Relaxed structures: TaSn4Se10

One point defect at a time was put into TaSn4Se10: Se vacancy (site 4 of 5); Se vacancy (site 5 of 5); Sn vacancy (site 2 of 2). The perfect cell has 45 atoms. Its lattice was held, and the atoms relaxed.

TaSn4Se10 (P-3m1), relaxed in r2SCAN+D3(BJ):
{"group": "P-3m1", "cell": {"a": 3.76, "c": 31.172}, "sites": [["Se", "2d", "1/3", "2/3", 0.0485], ["Se", "2d", "1/3", "2/3", 0.2478], ["Se", "2d", "1/3", "2/3", 0.4501], ["Se", "2d", "1/3", "2/3", 0.6522], ["Se", "2d", "1/3", "2/3", 0.8546], ["Sn", "2c", 0, 0, 0.1967], ["Sn", "2c", 0, 0, 0.3989], ["Ta", "1a", 0, 0, 0]]}

TaSn4Se10 (P-3m1), relaxed in rVV10:
{"group": "P-3m1", "cell": {"a": 3.85, "c": 30.719}, "sites": [["Se", "2d", "1/3", "2/3", 0.1442], ["Se", "2d", "1/3", "2/3", 0.3458], ["Se", "2d", "1/3", "2/3", 0.5476], ["Se", "2d", "1/3", "2/3", 0.7492], ["Se", "2d", "1/3", "2/3", 0.9504], ["Sn", "2c", 0, 0, 0.1976], ["Sn", "2c", 0, 0, 0.3991], ["Ta", "1a", 0, 0, 0]]}

A neutral Se vacancy (site 4 of 5) in TaSn4Se10 (P-3m1), 45-atom cell, relaxed in r2SCAN+D3(BJ) (doubtful: the cells may differ in a second way, such as a distortion that only some of them made, so their differences needn't come from the stated change):
44
Lattice="0 6.5129 0 -5.6404 -3.2565 0 0 0 31.1724" pbc="T T T"
Se -1.669 -0.957 1.345
Se -5.403 -0.911 1.347
Se -3.638 2.378 1.645
Se -3.706 -2.062 4.509
Se -5.592 1.178 4.505
Se -1.824 1.181 4.506
Sn -5.591 -3.164 6.098
Sn -3.711 0.096 6.106
Sn -1.831 3.349 6.102
Se -5.596 -0.999 7.696
Se -1.832 -0.997 7.697
Se -3.717 2.262 7.695
Se -3.811 -2.184 10.823
Se -1.931 1.073 10.823
Se -0.051 4.329 10.823
Sn -3.815 -0.018 12.418
Sn -0.055 -0.018 12.417
Sn -1.935 3.239 12.418
Se -1.939 -1.108 14.011
Se -3.82 2.149 14.012
Se -0.059 2.149 14.011
Se -2.037 0.975 17.138
Se -3.92 4.23 17.144
Se -0.16 4.23 17.144
Sn -3.919 -0.114 18.736
Sn -2.044 3.14 18.738
Sn -0.164 6.396 18.737
Se -3.922 2.047 20.333
Se -0.171 2.048 20.329
Se -2.047 5.314 20.334
Se -3.961 -2.208 23.367
Se -0.074 4.091 23.366
Se -2.115 0.882 23.752
Sn -2.106 3.297 24.833
Sn -0.019 6.198 24.838
Sn -3.971 -0.185 25.582
Se -3.775 2.474 26.689
Se -1.569 5.158 26.688
Se -1.491 1.156 29.415
Se -5.371 1.176 29.737
Se -3.465 4.497 29.744
Ta -3.288 0.499 31.121
Ta -1.831 3.032 31.128
Ta -5.377 3.386 31.13

A neutral Se vacancy (site 4 of 5) in TaSn4Se10 (P-3m1), 45-atom cell, relaxed in rVV10 (doubtful: the cells may differ in a second way, such as a distortion that only some of them made, so their differences needn't come from the stated change):
44
Lattice="0 6.6686 0 -5.7752 -3.3343 0 0 0 30.7193" pbc="T T T"
Se -1.688 -0.962 1.341
Se -5.513 -0.919 1.334
Se -3.701 2.444 1.669
Se -3.793 -2.105 4.406
Se -5.726 1.202 4.4
Se -1.864 1.205 4.403
Sn -5.726 -3.244 6.035
Sn -3.801 0.095 6.047
Sn -1.876 3.425 6.039
Se -5.735 -1.031 7.677
Se -1.878 -1.029 7.677
Se -3.81 2.311 7.674
Se -3.902 -2.235 10.613
Se -1.977 1.099 10.613
Se -0.051 4.433 10.613
Sn -0.058 -0.021 12.25
Sn -3.909 -0.02 12.251
Sn -1.984 3.314 12.25
Se -1.991 -1.14 13.886
Se -3.917 2.196 13.887
Se -0.067 2.195 13.887
Se -2.101 0.99 16.823
Se -4.028 4.322 16.832
Se -0.179 4.322 16.832
Sn -4.029 -0.126 18.467
Sn -2.112 3.205 18.465
Sn -0.185 6.537 18.464
Se -4.035 2.081 20.107
Se -0.202 2.08 20.096
Se -2.118 5.43 20.107
Se -4.064 -2.229 22.943
Se -0.061 4.182 22.942
Se -2.191 0.897 23.295
Sn -2.164 3.367 24.417
Sn -0.039 6.358 24.423
Sn -4.045 -0.167 25.218
Se -3.865 2.554 26.334
Se -1.599 5.284 26.333
Se -1.5 1.191 28.917
Se -5.461 1.214 29.28
Se -3.514 4.607 29.294
Ta -3.33 0.54 30.655
Ta -1.864 3.093 30.667
Ta -5.493 3.479 30.682

A neutral Se vacancy (site 5 of 5) in TaSn4Se10 (P-3m1), 45-atom cell, relaxed in r2SCAN+D3(BJ) (doubtful: the cells may differ in a second way, such as a distortion that only some of them made, so their differences needn't come from the stated change):
44
Lattice="0 6.5129 0 -5.6404 -3.2565 0 0 0 31.1724" pbc="T T T"
Ta -5.303 -3.055 0.053
Se -1.818 -1.044 1.343
Se -3.77 2.116 1.576
Se -0.058 2.2 1.576
Se -3.866 -2.226 4.559
Se -1.986 1.024 4.559
Se -0.111 4.29 4.559
Sn -3.873 -0.058 6.152
Sn -0.11 -0.057 6.157
Sn -1.992 3.197 6.152
Se -1.996 -1.146 7.748
Se -3.875 2.109 7.749
Se -0.116 2.112 7.749
Se -3.961 -2.281 10.866
Se -2.102 0.971 10.879
Se -0.215 4.217 10.879
Sn -3.974 -0.123 12.477
Sn -0.214 -0.117 12.452
Sn -2.099 3.142 12.477
Se -2.095 -1.204 14.079
Se -0.209 2.032 14.059
Se -3.99 2.069 14.059
Se -5.608 0.74 17.101
Se -2.169 1.295 17.101
Sn -5.409 -3.117 18.204
Sn -3.721 0.268 18.955
Sn -1.634 3.166 18.955
Se -1.622 -0.93 20.036
Se -5.419 -1.096 20.423
Se -3.664 2.377 20.423
Se -3.574 -2.057 23.449
Se -5.466 1.199 23.445
Se -1.7 1.189 23.445
Sn -5.465 -3.149 25.041
Sn -3.583 0.108 25.042
Sn -1.704 3.365 25.042
Se -5.471 -0.977 26.635
Se -1.705 -0.978 26.641
Se -3.587 2.273 26.635
Se -3.626 -2.087 29.526
Se -1.808 1.098 29.755
Se -5.599 1.151 29.755
Ta -3.905 -0.126 31.155
Ta -2.067 3.203 31.155

A neutral Se vacancy (site 5 of 5) in TaSn4Se10 (P-3m1), 45-atom cell, relaxed in rVV10 (doubtful: the cells may differ in a second way, such as a distortion that only some of them made, so their differences needn't come from the stated change):
44
Lattice="0 6.6686 0 -5.7752 -3.3343 0 0 0 30.7193" pbc="T T T"
Ta -5.397 -3.11 0.067
Se -1.838 -1.055 1.334
Se -3.843 2.18 1.595
Se -0.039 2.26 1.595
Se -3.934 -2.265 4.462
Se -2.011 1.058 4.458
Se -0.095 4.407 4.458
Sn -3.947 -0.048 6.095
Sn -0.093 -0.047 6.102
Sn -2.02 3.284 6.095
Se -2.027 -1.164 7.733
Se -3.953 2.167 7.735
Se -0.105 2.171 7.735
Se -4.048 -2.331 10.653
Se -2.168 0.997 10.675
Se -0.226 4.302 10.675
Sn -4.076 -0.134 12.325
Sn -0.227 -0.125 12.266
Sn -2.159 3.215 12.325
Se -4.115 2.129 13.937
Se -0.219 2.05 13.937
Se -2.155 -1.238 13.969
Se -2.26 1.299 16.771
Se -0.01 4.072 16.771
Sn -5.593 -3.223 17.868
Sn -3.827 0.249 18.689
Sn -1.703 3.239 18.689
Se -1.667 -0.956 19.808
Se -5.577 -1.164 20.165
Se -3.802 2.431 20.165
Se -3.65 -2.101 23.003
Se -5.595 1.231 22.995
Se -1.736 1.217 22.995
Sn -5.594 -3.223 24.632
Sn -3.668 0.111 24.638
Sn -1.743 3.446 24.638
Se -5.603 -1 26.271
Se -1.741 -0.999 26.28
Se -3.673 2.326 26.271
Se -3.699 -2.13 29.041
Se -1.835 1.144 29.296
Se -5.707 1.183 29.296
Ta -3.988 -0.135 30.696
Ta -2.116 3.292 30.696

A neutral Sn vacancy (site 2 of 2) in TaSn4Se10 (P-3m1), 45-atom cell, relaxed in r2SCAN+D3(BJ) (doubtful: the cells may differ in a second way, such as a distortion that only some of them made, so their differences needn't come from the stated change):
44
Lattice="0 6.5129 0 -5.6404 -3.2565 0 0 0 31.1724" pbc="T T T"
Se -3.544 2.151 1.289
Se -1.632 5.475 1.28
Se -5.512 -1.02 1.596
Se -3.73 -2.077 4.501
Se -5.615 1.19 4.5
Se -1.86 1.178 4.5
Sn -5.62 -3.157 6.097
Sn -3.74 0.099 6.096
Sn -1.86 3.356 6.094
Se -5.626 -0.982 7.691
Se -1.865 -0.984 7.694
Se -3.744 2.273 7.694
Se -3.836 -2.003 10.883
Se -1.955 1.254 10.882
Se -0.075 4.511 10.883
Sn -3.84 0.171 12.477
Sn -0.08 0.172 12.478
Sn -1.96 3.428 12.477
Se -1.965 -0.911 14.075
Se -3.844 2.345 14.075
Se -0.084 2.345 14.075
Se -3.947 -1.937 17.257
Se -2.068 1.329 17.276
Se -0.197 4.579 17.253
Sn -3.961 0.238 18.848
Sn -0.192 0.237 18.854
Sn -2.074 3.506 18.866
Se -2.083 -0.853 20.463
Se -3.981 2.415 20.456
Se -0.179 2.421 20.459
Se -2.115 1.514 23.239
Se -4.311 -2.122 23.841
Se -0.76 4.678 23.89
Sn -4.105 0.385 24.294
Sn -1.556 1.775 25.732
Se -4.9 -2.532 26.081
Se -1.358 4.291 26.136
Se -3.546 0.649 26.781
Se -3.362 4.259 29.358
Se -1.597 1.048 29.661
Se -5.35 1.095 29.695
Ta -5.162 -2.893 31.063
Ta -3.719 -0.373 31.062
Ta -1.63 3.258 31.094

A neutral Sn vacancy (site 2 of 2) in TaSn4Se10 (P-3m1), 45-atom cell, relaxed in rVV10 (doubtful: the cells may differ in a second way, such as a distortion that only some of them made, so their differences needn't come from the stated change):
44
Lattice="0 6.6686 0 -5.7752 -3.3343 0 0 0 30.7193" pbc="T T T"
Se -3.715 2.172 1.299
Se -1.762 5.571 1.288
Se -5.728 -1.08 1.634
Se -3.829 -2.131 4.406
Se -5.76 1.219 4.404
Se -1.922 1.198 4.405
Sn -5.765 -3.234 6.045
Sn -3.841 0.099 6.046
Sn -1.914 3.434 6.041
Se -5.772 -1.005 7.68
Se -1.918 -1.009 7.684
Se -3.842 2.329 7.683
Se -3.899 -2.047 10.667
Se -1.973 1.289 10.665
Se -0.049 4.623 10.668
Sn -3.902 0.182 12.304
Sn -0.054 0.183 12.305
Sn -1.978 3.515 12.305
Se -1.983 -0.923 13.945
Se -3.906 2.408 13.946
Se -0.057 2.408 13.947
Se -3.958 -1.976 16.917
Se -2.036 1.369 16.94
Se -0.121 4.692 16.906
Sn -0.117 0.247 18.548
Sn -3.975 0.253 18.547
Sn -2.04 3.604 18.569
Se -2.043 -0.873 20.222
Se -4.006 2.481 20.202
Se -0.092 2.492 20.208
Se -2.136 1.642 22.845
Se -4.438 -2.001 23.299
Se -1.008 4.841 23.572
Sn -4.307 0.608 23.822
Sn -1.521 1.652 25.425
Se -4.819 -2.596 25.593
Se -1.417 4.28 25.872
Se -3.701 0.642 26.39
Se -3.523 4.316 28.884
Se -1.698 1.039 29.208
Se -5.552 1.073 29.254
Ta -5.359 -2.979 30.617
Ta -3.901 -0.44 30.616
Ta -1.765 3.306 30.664
